Crystal record: TiNi2 (Fd-3m)

TiNi2 was built from ZrMo2 (Fd-3m) by replacing Zr by Ti, then replacing Mo by Ni.

VASP relaxed the cell in PBEsol, with PBE PAW potentials (Ti_sv, Ni), a 500 eV cutoff, Gaussian smearing of 0.1 eV. A copy was also relaxed with the machine-learned potential MACE-MPA-0 and r2SCAN (VASP).

Computing times, on virtual CPUs of a shared Intel Xeon server
Method | k-points | One run
PBEsol (VASP) | 9×9×9 | 49 s on 1 CPU
r2SCAN (VASP) | 9×9×9 | 4.4 min on 1 CPU
MACE-MPA-0 | n/a | under 1 s on 1 CPU
One run is the wall time to compute the 6-atom cell from scratch, at fixed geometry with those k-points, plus any analysis of its bands, orbitals and charges, which differs between methods.

The properties listed below are for a state with no moment on Ni. The density of states is a broadened average over interpolated bands, and can be 20% or more from the value at the Fermi level itself.

The crystal is cubic (Fd-3m). Its primitive cell in extended XYZ format, in Å:
6
Lattice="0 3.3087 3.3087 3.3087 0 3.3087 3.3087 3.3087 0" pbc="T T T"
Ti 4.963 4.963 4.963
Ti 3.309 3.309 3.309
Ni 2.482 0.827 2.482
Ni 2.482 2.482 0.827
Ni 0.827 2.482 2.482
Ni 0.827 0.827 0.827

At 0 K, PBEsol finds it unstable, with imaginary vibration at the zone centre (down to 34i cm⁻¹).

Property | Method and value
Formation energy (eV/atom) | PBEsol gives −0.379, MACE-MPA-0 gives −0.347, r2SCAN gives −0.345
Volume per atom (Å³) | PBEsol gives 12.07, MACE-MPA-0 gives 12.67, r2SCAN gives 12.24
Bulk modulus (GPa) | PBEsol gives 202, MACE-MPA-0 gives 178
Density of states at E_F (states/eV per atom) | PBEsol gives 1.35, r2SCAN gives 1.19
Shear modulus (GPa) | PBEsol gives 97, MACE-MPA-0 gives 80
Debye temperature from elasticity (K) | PBEsol gives 519, MACE-MPA-0 gives 476
Highest phonon at Γ (cm⁻¹) | PBEsol gives 419, MACE-MPA-0 gives 388

It has no band gap in PBEsol, and the states at the Fermi level are mainly Ti d and Ni d.